Relaxed structures: CrMoSi4C6

In CrMoSi4C6, every Cr atom was replaced by V or Ru. Each began in the structure of CrMoSi4C6, and the atoms and the lattice relaxed within its symmetry.

CrMoSi4C6 (P3m1), spin-polarized, relaxed in OFR2 (VASP):
{"group": "P3m1", "cell": {"a": 3.1, "c": 15.826}, "sites": [["C", "1a", 0, 0, 0.2105], ["C", "1a", 0, 0, 0.5295], ["C", "1b", "1/3", "2/3", 0.3697], ["C", "1b", "1/3", "2/3", 0.8801], ["C", "1c", "2/3", "1/3", 0.0384], ["C", "1c", "2/3", "1/3", 0.7215], ["Cr", "1c", "2/3", "1/3", 0.1652], ["Mo", "1a", 0, 0, 0.6631], ["Si", "1a", 0, 0, 0.3312], ["Si", "1b", "1/3", "2/3", 0.0027], ["Si", "1b", "1/3", "2/3", 0.4916], ["Si", "1c", "2/3", "1/3", 0.8427]]}

VMoSi4C6 (P3m1), relaxed in PBEsol (our DFT code):
{"group": "P3m1", "cell": {"a": 3.086, "c": 15.822}, "sites": [["C", "1a", 0, 0, 0.2116], ["C", "1a", 0, 0, 0.5296], ["C", "1b", "1/3", "2/3", 0.3705], ["C", "1b", "1/3", "2/3", 0.8796], ["C", "1c", "2/3", "1/3", 0.038], ["C", "1c", "2/3", "1/3", 0.7214], ["Mo", "1a", 0, 0, 0.6626], ["Si", "1a", 0, 0, 0.3325], ["Si", "1b", "1/3", "2/3", 0.0016], ["Si", "1b", "1/3", "2/3", 0.4922], ["Si", "1c", "2/3", "1/3", 0.8421], ["V", "1c", "2/3", "1/3", 0.1646]]}

VMoSi4C6 (P3m1), relaxed in HISS (our DFT code):
{"group": "P3m1", "cell": {"a": 3.071, "c": 15.737}, "sites": [["C", "1a", 0, 0, 0.2115], ["C", "1a", 0, 0, 0.5293], ["C", "1b", "1/3", "2/3", 0.3704], ["C", "1b", "1/3", "2/3", 0.8793], ["C", "1c", "2/3", "1/3", 0.0375], ["C", "1c", "2/3", "1/3", 0.7208], ["Mo", "1a", 0, 0, 0.6632], ["Si", "1a", 0, 0, 0.333], ["Si", "1b", "1/3", "2/3", 0.0015], ["Si", "1b", "1/3", "2/3", 0.4922], ["Si", "1c", "2/3", "1/3", 0.8424], ["V", "1c", "2/3", "1/3", 0.165]]}

VMoSi4C6 (P3m1), relaxed in HSE06 (our DFT code):
{"group": "P3m1", "cell": {"a": 3.083, "c": 15.804}, "sites": [["C", "1a", 0, 0, 0.2114], ["C", "1a", 0, 0, 0.5295], ["C", "1b", "1/3", "2/3", 0.3704], ["C", "1b", "1/3", "2/3", 0.8795], ["C", "1c", "2/3", "1/3", 0.0378], ["C", "1c", "2/3", "1/3", 0.7209], ["Mo", "1a", 0, 0, 0.663], ["Si", "1a", 0, 0, 0.3328], ["Si", "1b", "1/3", "2/3", 0.0016], ["Si", "1b", "1/3", "2/3", 0.4921], ["Si", "1c", "2/3", "1/3", 0.8423], ["V", "1c", "2/3", "1/3", 0.1649]]}

RuMoSi4C6 (P3m1), relaxed in PBEsol (our DFT code):
{"group": "P3m1", "cell": {"a": 3.086, "c": 15.937}, "sites": [["C", "1a", 0, 0, 0.2147], ["C", "1a", 0, 0, 0.5302], ["C", "1b", "1/3", "2/3", 0.3722], ["C", "1b", "1/3", "2/3", 0.8779], ["C", "1c", "2/3", "1/3", 0.0343], ["C", "1c", "2/3", "1/3", 0.7209], ["Mo", "1a", 0, 0, 0.6624], ["Ru", "1c", "2/3", "1/3", 0.1645], ["Si", "1a", 0, 0, 0.3354], ["Si", "1b", "1/3", "2/3", 0.4935], ["Si", "1b", "1/3", "2/3", 0.9992], ["Si", "1c", "2/3", "1/3", 0.8409]]}

RuMoSi4C6 (P3m1), relaxed in OFR2 (VASP):
{"group": "P3m1", "cell": {"a": 3.1, "c": 15.99}, "sites": [["C", "1a", 0, 0, 0.2145], ["C", "1a", 0, 0, 0.53], ["C", "1b", "1/3", "2/3", 0.372], ["C", "1b", "1/3", "2/3", 0.878], ["C", "1c", "2/3", "1/3", 0.0344], ["C", "1c", "2/3", "1/3", 0.721], ["Mo", "1a", 0, 0, 0.6627], ["Ru", "1c", "2/3", "1/3", 0.1648], ["Si", "1a", 0, 0, 0.3351], ["Si", "1b", "1/3", "2/3", 0.4934], ["Si", "1b", "1/3", "2/3", 0.9993], ["Si", "1c", "2/3", "1/3", 0.8409]]}

RuMoSi4C6 (P3m1), relaxed in HISS (our DFT code):
{"group": "P3m1", "cell": {"a": 3.079, "c": 15.817}, "sites": [["C", "1a", 0, 0, 0.2135], ["C", "1a", 0, 0, 0.5298], ["C", "1b", "1/3", "2/3", 0.3718], ["C", "1b", "1/3", "2/3", 0.8778], ["C", "1c", "2/3", "1/3", 0.0348], ["C", "1c", "2/3", "1/3", 0.7201], ["Mo", "1a", 0, 0, 0.6633], ["Ru", "1c", "2/3", "1/3", 0.1653], ["Si", "1a", 0, 0, 0.3354], ["Si", "1b", "1/3", "2/3", 0.4933], ["Si", "1b", "1/3", "2/3", 0.9996], ["Si", "1c", "2/3", "1/3", 0.8415]]}

RuMoSi4C6 (P3m1), relaxed in HSE06 (our DFT code):
{"group": "P3m1", "cell": {"a": 3.088, "c": 15.891}, "sites": [["C", "1a", 0, 0, 0.2138], ["C", "1a", 0, 0, 0.5301], ["C", "1b", "1/3", "2/3", 0.3719], ["C", "1b", "1/3", "2/3", 0.8779], ["C", "1c", "2/3", "1/3", 0.0348], ["C", "1c", "2/3", "1/3", 0.7203], ["Mo", "1a", 0, 0, 0.663], ["Ru", "1c", "2/3", "1/3", 0.165], ["Si", "1a", 0, 0, 0.3353], ["Si", "1b", "1/3", "2/3", 0.4934], ["Si", "1b", "1/3", "2/3", 0.9996], ["Si", "1c", "2/3", "1/3", 0.8413]]}
